Relaxed structures: NiSi

In NiSi, every Si atom was replaced by Al or Ge. Each began in the structure of NiSi, and the atoms and the lattice relaxed within its symmetry.

NiAl (Pnma), relaxed in PBEsol (VASP):
{"group": "Pnma", "cell": {"a": 4.699, "b": 4.104, "c": 4.954}, "sites": [["Al", "4c", 0.1273, 0.25, 0.3755], ["Ni", "4c", 0.0905, 0.25, 0.8673]]}
